Relaxed structures: In4Te3

One point defect at a time was put into In4Te3: In vacancy (next to 6 Te); In vacancy (next to 3 In and 3 Te); O interstitial. The perfect cell has 28 atoms. Its lattice was held, and the atoms relaxed.

In4Te3 (R-3m), relaxed in r2SCAN:
{"group": "R-3m", "cell": {"a": 4.359, "c": 39.179}, "sites": [["In", "6c", 0, 0, 0.1414], ["In", "6c", 0, 0, 0.2867], ["Te", "3a", 0, 0, 0], ["Te", "6c", 0, 0, 0.4303]]}

A neutral In vacancy (next to 6 Te) in In4Te3 (R-3m), 28-atom cell, relaxed in r2SCAN:
{"group": "R3m", "cell": {"a": 8.717, "c": 39.179}, "sites": [["In", "3a", 0, 0, 0.3605], ["In", "3a", 0, 0, 0.6386], ["In", "3a", 0, 0, 0.7917], ["In", "9b", 0.0004, 0.5002, 0.213], ["In", "9b", 0.0049, 0.5025, 0.7873], ["In", "9b", 0.005, 0.5025, 0.3582], ["In", "9b", 0.1684, 0.3368, 0.9738], ["Te", "3a", 0, 0, 0.07], ["Te", "3a", 0, 0, 0.4993], ["Te", "3a", 0, 0, 0.9289], ["Te", "9b", 0.1672, 0.3345, 0.8323], ["Te", "9b", 0.1683, 0.3366, 0.2637], ["Te", "9b", 0.1685, 0.3371, 0.4044]]}

A neutral In vacancy (next to 6 Te) in In4Te3 (R-3m), 28-atom cell, relaxed in PBEsol:
{"group": "R3m", "cell": {"a": 8.598, "c": 38.719}, "sites": [["In", "3a", 0, 0, 0.3605], ["In", "3a", 0, 0, 0.6381], ["In", "3a", 0, 0, 0.7923], ["In", "9b", 0.0045, 0.5023, 0.7869], ["In", "9b", 0.0052, 0.5026, 0.3577], ["In", "9b", 0.1667, 0.3334, 0.5464], ["In", "9b", 0.1685, 0.337, 0.9743], ["Te", "3a", 0, 0, 0.0697], ["Te", "3a", 0, 0, 0.4995], ["Te", "3a", 0, 0, 0.929], ["Te", "9b", 0.167, 0.334, 0.263], ["Te", "9b", 0.1691, 0.3382, 0.8331], ["Te", "9b", 0.1692, 0.3385, 0.4045]]}

A neutral In vacancy (next to 3 In and 3 Te) in In4Te3 (R-3m), 28-atom cell, relaxed in r2SCAN:
{"group": "R3m", "cell": {"a": 8.717, "c": 39.179}, "sites": [["In", "3a", 0, 0, 0.2112], ["In", "3a", 0, 0, 0.6406], ["In", "3a", 0, 0, 0.7816], ["In", "9b", 0.0022, 0.5011, 0.3598], ["In", "9b", 0.0028, 0.5014, 0.2131], ["In", "9b", 0.0127, 0.5064, 0.6419], ["In", "9b", 0.1674, 0.3347, 0.1196], ["Te", "3a", 0, 0, 0.0706], ["Te", "3a", 0, 0, 0.4994], ["Te", "3a", 0, 0, 0.9291], ["Te", "9b", 0.0012, 0.5006, 0.9307], ["Te", "9b", 0.0057, 0.5028, 0.499], ["Te", "9b", 0.1689, 0.3378, 0.4055]]}

A neutral In vacancy (next to 3 In and 3 Te) in In4Te3 (R-3m), 28-atom cell, relaxed in PBEsol:
{"group": "R3m", "cell": {"a": 8.598, "c": 38.719}, "sites": [["In", "3a", 0, 0, 0.2111], ["In", "3a", 0, 0, 0.6408], ["In", "3a", 0, 0, 0.781], ["In", "9b", 0.0028, 0.5014, 0.2135], ["In", "9b", 0.0039, 0.502, 0.3596], ["In", "9b", 0.0107, 0.5054, 0.6427], ["In", "9b", 0.167, 0.334, 0.1195], ["Te", "3a", 0, 0, 0.0706], ["Te", "3a", 0, 0, 0.4996], ["Te", "3a", 0, 0, 0.9292], ["Te", "9b", 0.0011, 0.5005, 0.0715], ["Te", "9b", 0.0026, 0.5013, 0.9301], ["Te", "9b", 0.0052, 0.5026, 0.4992]]}

A neutral O interstitial in In4Te3 (R-3m), 28-atom cell, relaxed in r2SCAN:
{"group": "R3m", "cell": {"a": 8.717, "c": 39.179}, "sites": [["In", "3a", 0, 0, 0.143], ["In", "3a", 0, 0, 0.2926], ["In", "3a", 0, 0, 0.7157], ["In", "3a", 0, 0, 0.8794], ["In", "9b", 0, 0.5, 0.288], ["In", "9b", 0.1709, 0.3418, 0.0481], ["In", "9b", 0.175, 0.35, 0.1884], ["In", "9b", 0.1856, 0.3712, 0.4763], ["O", "3a", 0, 0, 0.826], ["Te", "3a", 0, 0, 0.001], ["Te", "3a", 0, 0, 0.427], ["Te", "3a", 0, 0, 0.5693], ["Te", "9b", 0.1686, 0.3372, 0.3345], ["Te", "9b", 0.1711, 0.3422, 0.7622], ["Te", "9b", 0.1748, 0.3497, 0.904]]}

A neutral O interstitial in In4Te3 (R-3m), 28-atom cell, relaxed in PBEsol:
{"group": "R3m", "cell": {"a": 8.598, "c": 38.719}, "sites": [["In", "3a", 0, 0, 0.1439], ["In", "3a", 0, 0, 0.2935], ["In", "3a", 0, 0, 0.717], ["In", "3a", 0, 0, 0.8793], ["In", "9b", 0.1672, 0.3344, 0.6205], ["In", "9b", 0.1706, 0.3411, 0.0478], ["In", "9b", 0.1753, 0.3506, 0.1882], ["In", "9b", 0.1833, 0.3667, 0.4762], ["O", "3a", 0, 0, 0.8253], ["Te", "3a", 0, 0, 0.0008], ["Te", "3a", 0, 0, 0.428], ["Te", "3a", 0, 0, 0.5698], ["Te", "9b", 0.1703, 0.3405, 0.3346], ["Te", "9b", 0.172, 0.344, 0.762], ["Te", "9b", 0.1774, 0.3547, 0.9045]]}
